SrMg2Zn2Ga2 (R-3m)

The starting structure is a calculated one from the Alexandria database (agm004551402).

The geometry is from r2SCAN (our DFT code, 500 eV cutoff) under symmetry constraints. Values from PBEsol (our DFT code) and the machine-learned potential PET-OMat-S follow a separate relaxation.

Computing times, on virtual CPUs of a shared AMD EPYC server
Method | k-points | One run
r2SCAN (our DFT code) | 10×10×10 | 94 s on 1 CPU
PBEsol (our DFT code) | 10×10×10 | 54 s on 1 CPU
OFR2 (VASP) | 10×10×10 | not given
r2SCAN+SOC (our DFT code) | 10×10×10 | 7.1 min on 12 CPUs
HSE06 (our DFT code) | 8×8×8 | 1.8 min on 8 CPUs
PET-OMat-S | n/a | under 1 s on 1 CPU
One run is the wall time to compute the 7-atom cell from scratch, at fixed geometry with those k-points, plus any analysis of its bands, orbitals and charges, which differs between methods.

The resistivity is only the part that phonons cause in a perfect, ordered crystal, by the Boltzmann equation with harmonic phonons and no thermal expansion. In tests, half of 74 compounds measured 1.1 to 2 times r2SCAN's value, or 1.2 to 2.1 times PBEsol's, in part from their defects. A quarter measured more, carbides often several times as much, and a few about a third less than was computed. The mean over directions is the inverse of the mean conductivity, and is near a polycrystal's value. The density of states is a broadened average over interpolated bands, and can be 20% or more from the value at the Fermi level itself.

The crystal is trigonal (R-3m). Its primitive cell in POSCAR format:
SrMg2Zn2Ga2
1.0
-4.3897 0 0
2.1948 -3.8015 0
2.1948 1.2672 8.8986
Mg Zn Ga Sr
2 2 2 1
Direct
0.2719 0.1359 0.4078
0.7281 0.864 0.5922
0.8424 0.4212 0.2636
0.1576 0.5788 0.7364
0.4957 0.2478 0.7435
0.5043 0.7522 0.2565
0 0 0

At 0 K, r2SCAN finds no imaginary vibration in a supercell of 448 atoms.

Property | r2SCAN | PBEsol | PET-OMat-S
Formation energy (eV/atom) | −0.325 | −0.283 | −0.273
Volume per atom (Å³) | 21.21 | 20.80 | 21.68
Resistivity from phonons at 300 K (mean over directions), in μΩ cm | 17.2 | 16.1 | n/a
Bulk modulus (GPa) | n/a | 51 | 44
Density of states at E_F (states/eV per atom) | 0.25 | 0.27 | n/a
Shear modulus (GPa) | n/a | 40 | 32
Debye temperature from elasticity (K) | n/a | 350 | 316

It has no band gap in r2SCAN. It has none in HSE06 either.